Magnetic moments of Cs4MgCo3F12 (Im-3m)

The starting structure is that of K4MgCu3F12 (Im-3m), with Cu replaced by Co, and K replaced by Cs.

Method
VASP relaxed the atoms and the lattice in PBE+U, with PBE PAW potentials (F, Mg, Co, Cs_sv), a 520 eV cutoff, Gaussian smearing of 0.05 eV, U = 3.32 eV on Co d and 4×4×4 k-points along the computed cell's own vectors. r2SCAN was run once at that geometry, with no U, from the same starting spins. The spins are collinear and spin–orbit coupling is left out, so no moment has an orbital part. An atom's moment is the part within a sphere round it, so the atoms' moments needn't add up to the cell's. In a test, such moments on V to Ni lay typically 0.2 to 0.4 μB from measured ordered moments. In a test, a search of spin orders like the one below ended with antiparallel spins for three in four known antiferromagnets, and with parallel ones for seven in eight ferromagnets.

Computing times, on virtual CPUs of a shared server
Method | k-points | Work | Runs | Total CPU time
PBE+U (VASP) | 4×4×4 | 1 cell of 20 atoms, relaxed | 3 | 65 min
r2SCAN (VASP) | 4×4×4 | 1 cell of 20 atoms, fixed geometry | 1 | 38 min
A total includes any relaxation, mostly from another method's geometry, and further runs for band edges, spin states, other properties or references, whose cells and meshes can differ.

The PBE+U formation energy is against the pure elements, each relaxed by the same method but with no U on Co. It includes the fitted corrections of Wang et al. (2021) that the Materials Project uses: −0.462 eV for each F and −1.638 eV for each Co. In a test on known compounds, such values lay typically 0.05 eV per atom from measured enthalpies, and over 0.18 in one case of ten. It doesn't show whether the crystal is stable against other compounds.

Results
Property | Method and value
Net spin moment of the 20-atom cell | PBE+U gives 9.00 μB, r2SCAN gives 9.00 μB
Formation energy | PBE+U gives −2.777 eV/atom
Volume | PBE+U gives 15.58 Å³ per atom

In PBE+U the state given has parallel spins, and a gap at the computed k-points. Its spins started with sizes of 4 μB on Co. The crystal was first relaxed from a start with parallel spins, and one other pattern of signs was then tried at that geometry. The first state is the one given. The other had antiparallel spins that don't cancel, with a net moment of 3.00 μB for this cell, and lay 315 meV per atom of Co above it. An order that wasn't tried may lie lower. The relaxation kept the symmetry of the atoms and their starting spins. Any distortions of under 0.02 Å were then averaged out.

Structure
The crystal is cubic, Im-3m (No. 229), with a = 8.541 Å. These and the sites are of the conventional cell, and the computed one has 20 atoms.

Element | Site | Position | Spin moment in PBE+U (μB) | Spin moment in r2SCAN (μB)
F | 12d | 0, 1/4, 1/2 | 0.06 | 0.07
F | 12e | 0, 0, 0.2454 | 0.02 | 0.02
Mg | 2a | 0, 0, 0 | 0.00 | 0.00
Co | 6b | 0, 0, 1/2 | 2.81 | 2.78
Cs | 8c | 1/4, 1/4, 1/4 | 0.00 | 0.00